Relaxed structures: BiAlSb2Te6

Biaxial strain was applied to BiAlSb2Te6 in the (0001) plane. Positive strain is tensile. Indices refer to the conventional cell of the ordered crystal (R3m). The atoms and the rest of the lattice relaxed, so that the only stress is the imposed one.

BiAlSb2Te6 (R3m), relaxed in optB88-vdW (SIESTA):
{"group": "R3m", "cell": {"a": 4.325, "c": 61.678}, "sites": [["Al", "3a", 0, 0, 0.1996], ["Bi", "3a", 0, 0, 0.6993], ["Sb", "3a", 0, 0, 0.2983], ["Sb", "3a", 0, 0, 0.8037], ["Te", "3a", 0, 0, 0.1089], ["Te", "3a", 0, 0, 0.3957], ["Te", "3a", 0, 0, 0.5044], ["Te", "3a", 0, 0, 0.6035], ["Te", "3a", 0, 0, 0.8882], ["Te", "3a", 0, 0, 0.9985]]}

BiAlSb2Te6 (R3m), +0.8% biaxial strain in the (0001) plane, relaxed in r2SCAN+D3(BJ) (VASP):
{"group": "R3m", "cell": {"a": 4.258, "c": 61.222}, "sites": [["Al", "3a", 0, 0, 0.8011], ["Bi", "3a", 0, 0, 0.3011], ["Sb", "3a", 0, 0, 0.1957], ["Sb", "3a", 0, 0, 0.7011], ["Te", "3a", 0, 0, 0.0017], ["Te", "3a", 0, 0, 0.1131], ["Te", "3a", 0, 0, 0.3953], ["Te", "3a", 0, 0, 0.4959], ["Te", "3a", 0, 0, 0.6051], ["Te", "3a", 0, 0, 0.8898]]}

BiAlSb2Te6 (R3m), +0.8% biaxial strain in the (0001) plane, relaxed in rev-vdW-DF2 (VASP):
{"group": "R3m", "cell": {"a": 4.289, "c": 60.126}, "sites": [["Al", "3a", 0, 0, 0.1995], ["Bi", "3a", 0, 0, 0.6996], ["Sb", "3a", 0, 0, 0.2981], ["Sb", "3a", 0, 0, 0.8036], ["Te", "3a", 0, 0, 0.1085], ["Te", "3a", 0, 0, 0.3965], ["Te", "3a", 0, 0, 0.5043], ["Te", "3a", 0, 0, 0.603], ["Te", "3a", 0, 0, 0.8884], ["Te", "3a", 0, 0, 0.9984]]}

BiAlSb2Te6 (R3m), +0.8% biaxial strain in the (0001) plane, relaxed in optB88-vdW (SIESTA):
{"group": "R3m", "cell": {"a": 4.359, "c": 61.143}, "sites": [["Al", "3a", 0, 0, 0.1998], ["Bi", "3a", 0, 0, 0.6992], ["Sb", "3a", 0, 0, 0.2981], ["Sb", "3a", 0, 0, 0.8037], ["Te", "3a", 0, 0, 0.109], ["Te", "3a", 0, 0, 0.3957], ["Te", "3a", 0, 0, 0.5044], ["Te", "3a", 0, 0, 0.6033], ["Te", "3a", 0, 0, 0.8884], ["Te", "3a", 0, 0, 0.9984]]}

BiAlSb2Te6 (R3m), +1.6% biaxial strain in the (0001) plane, relaxed in r2SCAN+D3(BJ) (VASP):
{"group": "R3m", "cell": {"a": 4.292, "c": 60.69}, "sites": [["Al", "3a", 0, 0, 0.199], ["Bi", "3a", 0, 0, 0.6989], ["Sb", "3a", 0, 0, 0.2988], ["Sb", "3a", 0, 0, 0.8042], ["Te", "3a", 0, 0, 0.1102], ["Te", "3a", 0, 0, 0.3949], ["Te", "3a", 0, 0, 0.504], ["Te", "3a", 0, 0, 0.6046], ["Te", "3a", 0, 0, 0.8869], ["Te", "3a", 0, 0, 0.9984]]}

BiAlSb2Te6 (R3m), +1.6% biaxial strain in the (0001) plane, relaxed in rev-vdW-DF2 (VASP):
{"group": "R3m", "cell": {"a": 4.323, "c": 59.565}, "sites": [["Al", "3a", 0, 0, 0.1996], ["Bi", "3a", 0, 0, 0.6996], ["Sb", "3a", 0, 0, 0.298], ["Sb", "3a", 0, 0, 0.8036], ["Te", "3a", 0, 0, 0.1085], ["Te", "3a", 0, 0, 0.3966], ["Te", "3a", 0, 0, 0.5043], ["Te", "3a", 0, 0, 0.6029], ["Te", "3a", 0, 0, 0.8885], ["Te", "3a", 0, 0, 0.9985]]}

BiAlSb2Te6 (R3m), +1.6% biaxial strain in the (0001) plane, relaxed in optB88-vdW (SIESTA):
{"group": "R3m", "cell": {"a": 4.394, "c": 60.582}, "sites": [["Al", "3a", 0, 0, 0.8002], ["Bi", "3a", 0, 0, 0.3006], ["Sb", "3a", 0, 0, 0.1964], ["Sb", "3a", 0, 0, 0.7019], ["Te", "3a", 0, 0, 0.0014], ["Te", "3a", 0, 0, 0.1117], ["Te", "3a", 0, 0, 0.3967], ["Te", "3a", 0, 0, 0.4957], ["Te", "3a", 0, 0, 0.6041], ["Te", "3a", 0, 0, 0.8912]]}

BiAlSb2Te6 (R3m), +2.4% biaxial strain in the (0001) plane, relaxed in r2SCAN+D3(BJ) (VASP):
{"group": "R3m", "cell": {"a": 4.326, "c": 60.14}, "sites": [["Al", "3a", 0, 0, 0.199], ["Bi", "3a", 0, 0, 0.699], ["Sb", "3a", 0, 0, 0.2988], ["Sb", "3a", 0, 0, 0.8042], ["Te", "3a", 0, 0, 0.1101], ["Te", "3a", 0, 0, 0.395], ["Te", "3a", 0, 0, 0.504], ["Te", "3a", 0, 0, 0.6045], ["Te", "3a", 0, 0, 0.887], ["Te", "3a", 0, 0, 0.9984]]}

BiAlSb2Te6 (R3m), +2.4% biaxial strain in the (0001) plane, relaxed in rev-vdW-DF2 (VASP):
{"group": "R3m", "cell": {"a": 4.357, "c": 58.981}, "sites": [["Al", "3a", 0, 0, 0.8003], ["Bi", "3a", 0, 0, 0.3003], ["Sb", "3a", 0, 0, 0.1965], ["Sb", "3a", 0, 0, 0.7021], ["Te", "3a", 0, 0, 0.0016], ["Te", "3a", 0, 0, 0.1114], ["Te", "3a", 0, 0, 0.3973], ["Te", "3a", 0, 0, 0.4957], ["Te", "3a", 0, 0, 0.6033], ["Te", "3a", 0, 0, 0.8915]]}

BiAlSb2Te6 (R3m), +2.4% biaxial strain in the (0001) plane, relaxed in optB88-vdW (SIESTA):
{"group": "R3m", "cell": {"a": 4.428, "c": 59.984}, "sites": [["Al", "3a", 0, 0, 0.1998], ["Bi", "3a", 0, 0, 0.6995], ["Sb", "3a", 0, 0, 0.2981], ["Sb", "3a", 0, 0, 0.8034], ["Te", "3a", 0, 0, 0.1086], ["Te", "3a", 0, 0, 0.3961], ["Te", "3a", 0, 0, 0.5042], ["Te", "3a", 0, 0, 0.6032], ["Te", "3a", 0, 0, 0.8884], ["Te", "3a", 0, 0, 0.9987]]}

BiAlSb2Te6 (R3m), +2.4% biaxial strain in the (0001) plane, other dimensions held, relaxed in r2SCAN+D3(BJ) (VASP):
{"group": "R3m", "cell": {"a": 4.326, "c": 61.733}, "sites": [["Al", "3a", 0, 0, 0.1984], ["Bi", "3a", 0, 0, 0.6986], ["Sb", "3a", 0, 0, 0.2996], ["Sb", "3a", 0, 0, 0.8045], ["Te", "3a", 0, 0, 0.1111], ["Te", "3a", 0, 0, 0.3939], ["Te", "3a", 0, 0, 0.5037], ["Te", "3a", 0, 0, 0.6059], ["Te", "3a", 0, 0, 0.8859], ["Te", "3a", 0, 0, 0.9985]]}

BiAlSb2Te6 (R3m), +2.4% biaxial strain in the (0001) plane, other dimensions held, relaxed in rev-vdW-DF2 (VASP):
{"group": "R3m", "cell": {"a": 4.357, "c": 60.685}, "sites": [["Al", "3a", 0, 0, 0.801], ["Bi", "3a", 0, 0, 0.3006], ["Sb", "3a", 0, 0, 0.1963], ["Sb", "3a", 0, 0, 0.7012], ["Te", "3a", 0, 0, 0.0013], ["Te", "3a", 0, 0, 0.1127], ["Te", "3a", 0, 0, 0.3957], ["Te", "3a", 0, 0, 0.4962], ["Te", "3a", 0, 0, 0.6044], ["Te", "3a", 0, 0, 0.8906]]}

BiAlSb2Te6 (R3m), +2.4% biaxial strain in the (0001) plane, other dimensions held, relaxed in optB88-vdW (SIESTA):
{"group": "R3m", "cell": {"a": 4.428, "c": 61.71}, "sites": [["Al", "3a", 0, 0, 0.1994], ["Bi", "3a", 0, 0, 0.699], ["Sb", "3a", 0, 0, 0.2987], ["Sb", "3a", 0, 0, 0.8039], ["Te", "3a", 0, 0, 0.1098], ["Te", "3a", 0, 0, 0.3948], ["Te", "3a", 0, 0, 0.504], ["Te", "3a", 0, 0, 0.6044], ["Te", "3a", 0, 0, 0.8874], ["Te", "3a", 0, 0, 0.9985]]}
